Relaxed structures: Fe12GaGe3

In Fe12GaGe3, the spins of the Fe atoms were started parallel, alternating in sign from one plane of Fe to the next, or absent. Indices refer to the conventional cell of the ordered crystal (Imm2). On the hexagonal axes of the simpler crystal in which Ga and Ge aren't told apart, (010) is of the type {0001}. The atoms, the lattice and the sizes of the moments relaxed in each state.

Fe12GaGe3 (Imm2), spins ferromagnetic, relaxed in PBEsol (VASP):
{"group": "Imm2", "cell": {"a": 5.068, "b": 8.264, "c": 8.776}, "sites": [["Fe", "2a", 0, 0, 0.8392], ["Fe", "2b", 0, 0.5, 0.8373], ["Fe", "4c", 0.2421, 0.5, 0.0806], ["Fe", "4c", 0.2428, 0, 0.0811], ["Fe", "4d", 0, 0.2501, 0.1616], ["Fe", "8e", 0.2423, 0.2502, 0.9192], ["Ga", "2b", 0, 0.5, 0.3335], ["Ge", "2a", 0, 0, 0.3333], ["Ge", "4d", 0, 0.2493, 0.6667]]}

Fe12GaGe3 (Imm2), spins alternating (010) planes, relaxed in PBEsol (VASP):
{"group": "Imm2", "cell": {"a": 4.967, "b": 8.398, "c": 8.604}, "sites": [["Fe", "2a", 0, 0, 0.1635], ["Fe", "2b", 0, 0.5, 0.1647], ["Fe", "4c", 0.246, 0, 0.9174], ["Fe", "4c", 0.2462, 0.5, 0.9184], ["Fe", "4d", 0, 0.2498, 0.8356], ["Fe", "8e", 0.2466, 0.2503, 0.0822], ["Ga", "2b", 0, 0.5, 0.6666], ["Ge", "2a", 0, 0, 0.6667], ["Ge", "4d", 0, 0.2493, 0.3333]]}

Fe12GaGe3 (Imm2), no spin, relaxed in PBEsol (VASP):
{"group": "Imm2", "cell": {"a": 5.0, "b": 7.959, "c": 8.66}, "sites": [["Fe", "2a", 0, 0, 0.8366], ["Fe", "2b", 0, 0.5, 0.8336], ["Fe", "4c", 0.2472, 0.5, 0.0818], ["Fe", "4c", 0.2481, 0, 0.0832], ["Fe", "4d", 0, 0.2484, 0.1658], ["Fe", "8e", 0.2489, 0.2512, 0.9171], ["Ga", "2b", 0, 0.5, 0.3332], ["Ge", "2a", 0, 0, 0.3334], ["Ge", "4d", 0, 0.2486, 0.6667]]}
